Hexagonal La8Te from first principles

This crystal was built from La8Se (P-62m; itself made from Lu8Te by substitution) by replacing Se by Te.

We optimised the atoms and lattice with plane-wave PBEsol in VASP, keeping the symmetry. For comparison we relaxed it with the machine-learned potential PET-OMAD-S.

Computing times, on virtual CPUs of a shared server
Method | k-points | One run
PBEsol (VASP) | 4×4×9 | 5.5 min on 2 CPUs
PET-OMAD-S | n/a | under 1 s on 1 CPU
One run is the wall time to compute the 9-atom cell from scratch, at fixed geometry with those k-points, plus any analysis of its bands, orbitals and charges, which differs between methods.

The density of states is a broadened average over interpolated bands, and can be 20% or more from the value at the Fermi level itself.

The crystal is hexagonal (P-62m). Its primitive cell in JSON:
{"lattice_angstrom": [[9.5792, 0.0, 0.0], [-4.7896, 8.2958, 0.0], [0.0, 0.0, 3.8284]], "species": ["Te", "La", "La", "La", "La", "La", "La", "La", "La"], "fractional": [[0.0, 0.0, 0.5], [0.729, 0.729, 0.0], [0.0, 0.271, 0.0], [0.6373, 0.0, 0.5], [0.3627, 0.3627, 0.5], [0.0, 0.6373, 0.5], [0.3333, 0.6667, 0.0], [0.6667, 0.3333, 0.0], [0.271, 0.0, 0.0]]}

At 0 K, PET-OMAD-S finds a vibration that is very soft or unstable.

Formation energy (eV/atom): PBEsol gives −0.301, PET-OMAD-S gives −0.369
Volume per atom (Å³): PBEsol gives 33.80, PET-OMAD-S gives 33.97
Density of states at E_F (states/eV per atom): PBEsol gives 1.49

It has no band gap in PBEsol, and the states at the Fermi level are mainly La d. PBEsol in the program GPAW has no result, as it didn't converge within the allowed steps. WC in the program GPAW has no result, as it didn't converge within the allowed steps.